Relaxed structures: Y2Ni4Ge3Si

One point defect at a time was put into Y2Ni4Ge3Si: Ni vacancy (site 1 of 3); Ge-on-Ni antisite (site 1 of 3). The perfect cell has 30 atoms. Its lattice was held, and the atoms relaxed.

A neutral Ni vacancy (site 1 of 3) in Y2Ni4Ge3Si (P-4m2), 30-atom cell, relaxed in r2SCAN:
{"group": "C222", "cell": {"a": 5.672, "b": 17.016, "c": 9.61}, "sites": [["Ge", "2c", 0, 0.5, 0.5], ["Ge", "4h", 0, 0.1638, 0.5], ["Ge", "4k", 0.25, 0.25, 0.1362], ["Ge", "8l", 0.2431, 0.0833, 0.8769], ["Ni", "2b", 0, 0.5, 0], ["Ni", "4g", 0, 0.1715, 0], ["Ni", "4g", 0, 0.3332, 0], ["Ni", "4k", 0.25, 0.25, 0.3826], ["Ni", "8l", 0.2488, 0.0816, 0.6286], ["Si", "2d", 0, 0, 0.5], ["Si", "4h", 0, 0.3361, 0.5], ["Y", "4k", 0.25, 0.25, 0.7461], ["Y", "8l", 0.2466, 0.4166, 0.2464]]}

A neutral Ni vacancy (site 1 of 3) in Y2Ni4Ge3Si (P-4m2), 30-atom cell, relaxed in PBEsol:
{"group": "C222", "cell": {"a": 5.639, "b": 16.916, "c": 9.559}, "sites": [["Ge", "2c", 0, 0.5, 0.5], ["Ge", "4h", 0, 0.1637, 0.5], ["Ge", "4k", 0.25, 0.25, 0.1371], ["Ge", "8l", 0.2376, 0.0821, 0.8783], ["Ni", "2b", 0, 0.5, 0], ["Ni", "4g", 0, 0.1726, 0], ["Ni", "4g", 0, 0.334, 0], ["Ni", "4k", 0.25, 0.25, 0.382], ["Ni", "8l", 0.2488, 0.0816, 0.63], ["Si", "2d", 0, 0, 0.5], ["Si", "4h", 0, 0.3361, 0.5], ["Y", "4k", 0.25, 0.25, 0.7463], ["Y", "8l", 0.2448, 0.4164, 0.2471]]}

A neutral Ge-on-Ni antisite (site 1 of 3) in Y2Ni4Ge3Si (P-4m2), 30-atom cell, relaxed in r2SCAN:
{"group": "C222", "cell": {"a": 5.672, "b": 17.016, "c": 9.61}, "sites": [["Ge", "2a", 0, 0, 0], ["Ge", "2c", 0, 0.5, 0.5], ["Ge", "4h", 0, 0.1676, 0.5], ["Ge", "4k", 0.25, 0.25, 0.1324], ["Ge", "8l", 0.2337, 0.4117, 0.8596], ["Ni", "2b", 0, 0.5, 0], ["Ni", "4g", 0, 0.1665, 0], ["Ni", "4g", 0, 0.3323, 0], ["Ni", "4k", 0.25, 0.25, 0.3775], ["Ni", "8l", 0.249, 0.0833, 0.6192], ["Si", "2d", 0, 0, 0.5], ["Si", "4h", 0, 0.3328, 0.5], ["Y", "4k", 0.25, 0.25, 0.7467], ["Y", "8l", 0.2476, 0.0834, 0.2562]]}

A neutral Ge-on-Ni antisite (site 1 of 3) in Y2Ni4Ge3Si (P-4m2), 30-atom cell, relaxed in PBEsol:
{"group": "C222", "cell": {"a": 5.639, "b": 16.916, "c": 9.559}, "sites": [["Ge", "2a", 0, 0, 0], ["Ge", "2c", 0, 0.5, 0.5], ["Ge", "4h", 0, 0.1677, 0.5], ["Ge", "4k", 0.25, 0.25, 0.133], ["Ge", "8l", 0.2327, 0.4114, 0.8591], ["Ni", "2b", 0, 0.5, 0], ["Ni", "4g", 0, 0.1662, 0], ["Ni", "4g", 0, 0.3319, 0], ["Ni", "4k", 0.25, 0.25, 0.3769], ["Ni", "8l", 0.249, 0.0834, 0.6196], ["Si", "2d", 0, 0, 0.5], ["Si", "4h", 0, 0.3328, 0.5], ["Y", "4k", 0.25, 0.25, 0.7467], ["Y", "8l", 0.2471, 0.0833, 0.2558]]}
